Relaxed structures: Co4GeSi3

The amount of Ni in Co4GeSi3 was varied, by putting it in place of one Co atom (next to 6 Co, 1 Ge and 6 Si) in cells of 32, 16 and 8 atoms. In each cell the atoms and the lattice relaxed.

Ni substituting for Co (next to 6 Co, 1 Ge and 6 Si) in Co4GeSi3 (R3), 6.25% Ni, relaxed in PBEsol (Quantum ESPRESSO):
{"group": "R3", "cell": {"a": 12.503, "c": 7.718}, "sites": [["Co", "9b", 0.0002, 0.4994, 0.8521], ["Co", "9b", 0.0116, 0.1315, 0.3831], ["Co", "9b", 0.0116, 0.6309, 0.3844], ["Co", "9b", 0.0363, 0.2119, 0.7171], ["Co", "9b", 0.1785, 0.4647, 0.7167], ["Ge", "3a", 0, 0, 0.1571], ["Ge", "9b", 0.1668, 0.3341, 0.4902], ["Ni", "3a", 0, 0, 0.8499], ["Si", "9b", 0.0538, 0.3548, 0.9469], ["Si", "9b", 0.0549, 0.8539, 0.9495], ["Si", "9b", 0.1363, 0.1142, 0.6102], ["Si", "9b", 0.1448, 0.6986, 0.9474]]}

Ni substituting for Co (next to 6 Co, 1 Ge and 6 Si) in Co4GeSi3 (R3), 12.5% Ni, relaxed in PBEsol (Quantum ESPRESSO):
{"group": "R3", "cell": {"a": 6.255, "c": 15.462}, "sites": [["Co", "3a", 0, 0, 0.4262], ["Co", "9b", 0.0173, 0.2607, 0.1923], ["Co", "9b", 0.0265, 0.2648, 0.6917], ["Ge", "3a", 0, 0, 0.0789], ["Ge", "3a", 0, 0, 0.5785], ["Ni", "3a", 0, 0, 0.9249], ["Si", "9b", 0.1053, 0.7109, 0.4721], ["Si", "9b", 0.1083, 0.7069, 0.9744]]}

Ni substituting for Co (next to 6 Co, 1 Ge and 6 Si) in Co4GeSi3 (R3), 25% Ni, relaxed in PBEsol (Quantum ESPRESSO):
{"group": "R3", "cell": {"a": 6.267, "c": 7.75}, "sites": [["Co", "9b", 0.0216, 0.7581, 0.6155], ["Ge", "3a", 0, 0, 0.8423], ["Ni", "3a", 0, 0, 0.1498], ["Si", "9b", 0.1057, 0.3982, 0.0538]]}
